Computed properties of CuMoFe2Pt4 (P4/mmm)

This crystal was built from WFePt2 (P4/mmm) by making a 1 + 1 superlattice of W and Mo (001) planes, then replacing W by Cu.

How was it computed?
Our DFT code relaxed the cell in PBEsol, with our DFT code's soft PAW datasets, plane waves to 420 eV, Gaussian smearing of 0.1 eV. A copy was also relaxed with the hybrid HSE06 (our DFT code) and the machine-learned potential PET-OMat-S.

Computing times, on virtual CPUs of a shared AMD EPYC server
Method | k-points | One run
PBEsol (our DFT code) | 14×14×3 | 87 s on 1 CPU
TM (VASP) | 14×14×3 | not given
r2SCAN (VASP) | 14×14×3 | not given
HSE06 (our DFT code) | 11×11×3 | 43 s on 16 CPUs
PET-OMat-S | n/a | under 1 s on 1 CPU
PBEsol+DMFT (w2dynamics) | 14×14×2 | not given
One run is the wall time to compute the 8-atom cell from scratch, at fixed geometry with those k-points, plus any analysis of its bands, orbitals and charges, which differs between methods. DMFT's k-points and times are for primitive cells, which can have fewer atoms, and one run covers its bands and all the iterations of its loop.

HSE06 tends to make a metal's bands too wide and its moments too large, so a GGA is often nearer to measurement. The density of states is a broadened average over interpolated bands, and can be 20% or more from the value at the Fermi level itself. Bulk CuMoFe2Pt4 was computed with parallel spins. At its relaxed geometry under PBEsol, the lower of two antiparallel starts ends within 15 meV per magnetic atom, so the true order is left open.

Where are the atoms?
The crystal is tetragonal, P4/mmm (No. 123), with a = 2.717 Å, c = 14.897 Å. Its sites are Fe 2g (0, 0, 0.2592); Mo 1a (0, 0, 0); Cu 1b (0, 0, 1/2); Pt 2h (1/2, 1/2, 0.1328), 2h (1/2, 1/2, 0.3777).

What does the calculation predict?
Property | Method and value
Formation energy (eV/atom) | PBEsol gives −0.232, HSE06 gives −0.420, PET-OMat-S gives −0.242
Spin moment per atom (μB) | PBEsol gives 0.84, HSE06 gives 0.95
Volume per atom (Å³) | PBEsol gives 13.74, HSE06 gives 14.26, PET-OMat-S gives 14.30
Bulk modulus (GPa) | PBEsol gives 241, PET-OMat-S gives 197
Density of states at E_F (states/eV per atom) | PBEsol gives 0.65, HSE06 gives 0.38

It has no band gap in PBEsol, and the states at the Fermi level are mainly Fe d and Pt d. It has none in HSE06 either. Dynamical mean-field theory (PBEsol+DMFT in w2dynamics; U = 6.6 eV and J = 0.82 eV on Fe d; U = 3.2 eV and J = 0.53 eV on Mo d) describes the paramagnet at 600 K. Such results depend on U and J. The paramagnet is a bad metal, in which d electrons of Fe scatter too strongly to form quasiparticles, so it has no mass enhancement. It has unscreened d moments of up to 2.6 μB.

What is known of its stability?
At 0 K, PBEsol finds no imaginary vibration at the zone centre.